Relaxed structures: ScZrBi

Films of ScZrBi were cut with (001) or (100) faces. Each has the bulk's composition, and bare surfaces. Indices refer to the conventional cell of the ordered crystal (P4/nmm). The in-plane lattice was held at the bulk's, and all atoms relaxed.

ScZrBi (P4/nmm), relaxed in r2SCAN+SOC:
{"group": "P4/nmm", "origin": 2, "cell": {"a": 4.285, "c": 7.964}, "sites": [["Bi", "2c", 0.25, 0.25, 0.2848], ["Sc", "2c", 0.25, 0.25, 0.6619], ["Zr", "2a", 0.25, 0.75, 0]]}

The (001) surface of ScZrBi (P4/nmm), 7.9 Å film, relaxed in r2SCAN:
6
Lattice="4.291 0 0 0 4.291 0 0 0 18.4268" pbc="T T F"
Bi 2.145 0 6.827
Sc 0 2.145 6.827
Zr 0 0 9.213
Zr 2.145 2.145 9.213
Sc 2.145 0 11.6
Bi 0 2.145 11.6

The (001) surface of ScZrBi (P4/nmm), 7.9 Å film, relaxed in PBEsol:
6
Lattice="4.2247 0 0 0 4.2247 0 0 0 18.4268" pbc="T T F"
Bi 2.112 0 6.845
Sc 0 2.112 6.847
Zr 0 0 9.213
Zr 2.112 2.112 9.213
Sc 2.112 0 11.58
Bi 0 2.112 11.582

The (001) surface of ScZrBi (P4/nmm), 7.9 Å film, relaxed in r2SCAN+SOC:
6
Lattice="4.2854 0 0 0 4.2854 0 0 0 18.4268" pbc="T T F"
Bi 2.143 0 6.821
Sc 0 2.143 6.828
Zr 0 0 9.213
Zr 2.143 2.143 9.213
Sc 2.143 0 11.599
Bi 0 2.143 11.606

The (100) surface of ScZrBi (P4/nmm), 10.6 Å film, relaxed in r2SCAN:
15
Lattice="4.291 0 0 0 7.9658 0 0 0 21.4494" pbc="T T F"
Bi 2.145 5.708 6.266
Sc 2.145 2.603 6.467
Zr 0 7.963 6.475
Sc 0 5.385 8.426
Zr 2.145 0.01 8.59
Bi 0 2.296 8.567
Zr 0 0.01 10.725
Sc 2.145 2.633 10.725
Bi 2.145 5.657 10.725
Zr 2.145 0.01 12.86
Bi 0 2.296 12.882
Sc 0 5.385 13.023
Sc 2.145 2.603 14.982
Zr 0 7.963 14.974
Bi 2.145 5.708 15.183

The (100) surface of ScZrBi (P4/nmm), 10.6 Å film, relaxed in PBEsol:
15
Lattice="4.2247 0 0 0 7.9352 0 0 0 21.4494" pbc="T T F"
Bi 2.112 5.701 6.318
Zr 0 0.004 6.526
Sc 2.112 2.622 6.552
Sc 0 5.324 8.488
Zr 2.112 0.001 8.612
Bi 0 2.27 8.606
Zr 0 0.011 10.725
Sc 2.112 2.648 10.725
Bi 2.112 5.641 10.725
Zr 2.112 0.001 12.837
Bi 0 2.27 12.843
Sc 0 5.324 12.961
Zr 0 0.004 14.924
Sc 2.112 2.622 14.898
Bi 2.112 5.701 15.131

The (100) surface of ScZrBi (P4/nmm), 10.6 Å film, relaxed in r2SCAN+SOC:
15
Lattice="4.2854 0 0 0 7.9636 0 0 0 21.4494" pbc="T T F"
Bi 2.143 5.702 6.271
Sc 2.143 2.599 6.474
Zr 0 7.961 6.479
Sc 0 5.384 8.433
Zr 2.143 0.01 8.591
Bi 0 2.3 8.571
Zr 0 0.012 10.725
Sc 2.143 2.635 10.725
Bi 2.143 5.654 10.725
Zr 2.143 0.01 12.858
Bi 0 2.3 12.878
Sc 0 5.384 13.016
Sc 2.143 2.599 14.975
Zr 0 7.961 14.971
Bi 2.143 5.702 15.178
